Relaxed structures: CsRb4Cl5

In CsRb4Cl5, every Rb atom was replaced by Na or K. Each began in the structure of CsRb4Cl5, and the atoms and the lattice relaxed within its symmetry.

CsRb4Cl5 (Immm), relaxed in r2SCAN:
{"group": "Immm", "cell": {"a": 4.723, "b": 6.712, "c": 23.708}, "sites": [["Cl", "2d", 0, 0.5, 0], ["Cl", "4j", 0, 0.5, 0.1987], ["Cl", "4j", 0, 0.5, 0.3932], ["Cs", "2a", 0, 0, 0], ["Rb", "4i", 0, 0, 0.2031], ["Rb", "4i", 0, 0, 0.3988]]}

CsRb4Cl5 (Immm), relaxed in r2SCAN+D4:
{"group": "Immm", "cell": {"a": 4.704, "b": 6.686, "c": 23.619}, "sites": [["Cl", "2d", 0, 0.5, 0], ["Cl", "4j", 0, 0.5, 0.1986], ["Cl", "4j", 0, 0.5, 0.3931], ["Cs", "2a", 0, 0, 0], ["Rb", "4i", 0, 0, 0.2032], ["Rb", "4i", 0, 0, 0.3989]]}

CsNa4Cl5 (Immm), unstable to distortion according to a learned potential, relaxed in r2SCAN:
{"group": "Immm", "cell": {"a": 4.061, "b": 6.276, "c": 21.114}, "sites": [["Cl", "2d", 0, 0.5, 0], ["Cl", "4j", 0, 0.5, 0.1965], ["Cl", "4j", 0, 0.5, 0.3752], ["Cs", "2a", 0, 0, 0], ["Na", "4i", 0, 0, 0.2106], ["Na", "4i", 0, 0, 0.3925]]}

CsK4Cl5 (Immm), relaxed in PBEsol:
{"group": "Immm", "cell": {"a": 4.486, "b": 6.446, "c": 22.625}, "sites": [["Cl", "2d", 0, 0.5, 0], ["Cl", "4j", 0, 0.5, 0.1983], ["Cl", "4j", 0, 0.5, 0.3887], ["Cs", "2a", 0, 0, 0], ["K", "4i", 0, 0, 0.2049], ["K", "4i", 0, 0, 0.3972]]}

CsK4Cl5 (Immm), relaxed in r2SCAN+D4:
{"group": "Immm", "cell": {"a": 4.504, "b": 6.485, "c": 22.795}, "sites": [["Cl", "2d", 0, 0.5, 0], ["Cl", "4j", 0, 0.5, 0.1981], ["Cl", "4j", 0, 0.5, 0.3876], ["Cs", "2a", 0, 0, 0], ["K", "4i", 0, 0, 0.2055], ["K", "4i", 0, 0, 0.3973]]}

CsK4Cl5 (Immm), held on the lattice of CsRb4Cl5, relaxed in r2SCAN:
{"group": "Immm", "cell": {"a": 4.723, "b": 6.712, "c": 23.707}, "sites": [["Cl", "2d", 0, 0.5, 0], ["Cl", "4j", 0, 0.5, 0.1991], ["Cl", "4j", 0, 0.5, 0.3884], ["Cs", "2a", 0, 0, 0], ["K", "4i", 0, 0, 0.204], ["K", "4i", 0, 0, 0.3954]]}

CsK4Cl5 (Immm), held on the lattice of CsRb4Cl5, relaxed in PBEsol:
{"group": "Immm", "cell": {"a": 4.67, "b": 6.633, "c": 23.414}, "sites": [["Cl", "2d", 0, 0.5, 0], ["Cl", "4j", 0, 0.5, 0.1991], ["Cl", "4j", 0, 0.5, 0.3894], ["Cs", "2a", 0, 0, 0], ["K", "4i", 0, 0, 0.2035], ["K", "4i", 0, 0, 0.3957]]}
